Hexagonal LiGd2Si3 from first principles

The starting structure is that of Er2PdSi3 (P63/mmc), with Er replaced by Gd, and Pd replaced by Li.

VASP relaxed the atoms and the lattice in PBE+U, with PBE PAW potentials (Li_sv, Si, Gd), a 520 eV cutoff, Gaussian smearing of 0.1 eV, U = 6 eV on Gd f and 4×4×3 k-points along the computed cell's own vectors. The spins are collinear and spin–orbit coupling is left out, so no moment has an orbital part. An atom's moment is the part within a sphere round it, so the atoms' moments needn't add up to the cell's. In a test, a search of spin orders like the one below ended with antiparallel spins for three in four known antiferromagnets, and with parallel ones for seven in eight ferromagnets.

Computing times, on virtual CPUs of a shared Intel Xeon server
Method | k-points | Work | Runs | Total CPU time
PBE+U (VASP) | 4×4×3 | 1 cell of 24 atoms, relaxed | 4 | 11 h
A total includes any relaxation, mostly from another method's geometry, and further runs for band edges, spin states, other properties or references, whose cells and meshes can differ.

The PBE+U formation energy is against the pure elements, each relaxed by the same method, and has no fitted corrections. In a test on known compounds, such values lay typically 0.05 eV per atom from measured enthalpies, and over 0.18 in one case of ten. It doesn't show whether the crystal is stable against other compounds.

The crystal is hexagonal (P6/mmm). Its 24-atom cell in JSON:
{"lattice_angstrom": [[8.1825, 0.0, 0.0], [-4.0912, 7.0862, 0.0], [0.0, 0.0, 8.1654]], "species": ["Li", "Li", "Li", "Li", "Si", "Si", "Si", "Si", "Si", "Si", "Si", "Si", "Si", "Si", "Si", "Si", "Gd", "Gd", "Gd", "Gd", "Gd", "Gd", "Gd", "Gd"], "fractional": [[0.6667, 0.3333, 0.5], [0.3333, 0.6667, 0.5], [0.3333, 0.6667, 0.0], [0.6667, 0.3333, 0.0], [0.3336, 0.1668, 0.5], [0.6664, 0.8332, 0.5], [0.8332, 0.1668, 0.5], [0.6664, 0.8332, 0.0], [0.1668, 0.8332, 0.5], [0.3336, 0.1668, 0.0], [0.8332, 0.6664, 0.5], [0.1668, 0.8332, 0.0], [0.1668, 0.3336, 0.5], [0.8332, 0.1668, 0.0], [0.1668, 0.3336, 0.0], [0.8332, 0.6664, 0.0], [0.0, 0.5, 0.75], [0.0, 0.5, 0.25], [0.5, 0.5, 0.75], [0.5, 0.5, 0.25], [0.5, 0.0, 0.75], [0.5, 0.0, 0.25], [0.0, 0.0, 0.75], [0.0, 0.0, 0.25]]}

Spin moments in μB, in the same order of atoms:
PBE+U: 0.01 0.01 0.01 0.01 −0.03 −0.03 −0.03 −0.03 −0.03 −0.03 −0.03 −0.03 −0.03 −0.03 −0.03 −0.03 6.96 6.96 6.96 6.96 6.96 6.96 6.92 6.92

Property | Method and value
Net spin moment of the 24-atom cell | PBE+U gives 58.51 μB
Formation energy | PBE+U gives −0.602 eV/atom
Volume | PBE+U gives 19.73 Å³ per atom

In PBE+U the state given has parallel spins, and no gap or one of under 0.1 eV. Its spins started with sizes of 7 μB on Gd. The crystal was first relaxed from a start with parallel spins, and two other patterns of signs were then tried at that geometry. The first state is the one given. The nearest other had antiparallel spins that cancel, and lay within 1 meV per atom of Gd of it, above or below. So small a difference leaves the true order open. The relaxation kept the symmetry of the atoms and their starting spins. Any distortions of under 0.02 Å were then averaged out. The crystal started in the space group P63/mmc and ended in P6/mmm.